Relaxed structures: Ge2Sb2Se5

In Ge2Sb2Se5, a fraction x of the Sb atoms was replaced by Bi. Every composition used one cell of 18 atoms with 4 of these sites, and the atoms and the lattice relaxed.

Ge2Sb2Se5 (Cm), relaxed in PBEsol (VASP):
{"group": "Cm", "cell": {"a": 12.547, "b": 5.651, "c": 8.902, "beta": 133.52}, "sites": [["Ge", "2a", 0.0804, 0, 0.3664], ["Ge", "2a", 0.4907, 0, 0.9741], ["Sb", "2a", 0.18, 0.5, 0.7802], ["Sb", "2a", 0.3044, 0, 0.2007], ["Se", "2a", 0.0066, 0, 0.0182], ["Se", "2a", 0.1024, 0.5, 0.4063], ["Se", "2a", 0.2184, 0, 0.8189], ["Se", "2a", 0.3117, 0.5, 0.2161], ["Se", "2a", 0.4054, 0, 0.6191]]}

Ge2BiSbSe5 (Cm), relaxed in PBEsol (VASP):
{"group": "Cm", "cell": {"a": 12.655, "b": 5.686, "c": 8.987, "beta": 133.24}, "sites": [["Bi", "2a", 0.1766, 0.5, 0.7786], ["Ge", "2a", 0.0795, 0, 0.3602], ["Ge", "2a", 0.492, 0, 0.9737], ["Sb", "2a", 0.3105, 0, 0.2087], ["Se", "2a", 0.0097, 0, 0.0209], ["Se", "2a", 0.0976, 0.5, 0.396], ["Se", "2a", 0.2264, 0, 0.8321], ["Se", "2a", 0.3113, 0.5, 0.2144], ["Se", "2a", 0.3964, 0, 0.6154]]}

Ge2Bi2Se5 (Cm), relaxed in PBEsol (VASP):
{"group": "Cm", "cell": {"a": 12.756, "b": 5.735, "c": 9.046, "beta": 133.18}, "sites": [["Bi", "2a", 0.1769, 0.5, 0.7758], ["Bi", "2a", 0.3073, 0, 0.2107], ["Ge", "2a", 0.0783, 0, 0.3606], ["Ge", "2a", 0.488, 0, 0.9734], ["Se", "2a", 0.0065, 0, 0.0204], ["Se", "2a", 0.1021, 0.5, 0.3997], ["Se", "2a", 0.2258, 0, 0.8247], ["Se", "2a", 0.3137, 0.5, 0.2131], ["Se", "2a", 0.4014, 0, 0.6214]]}
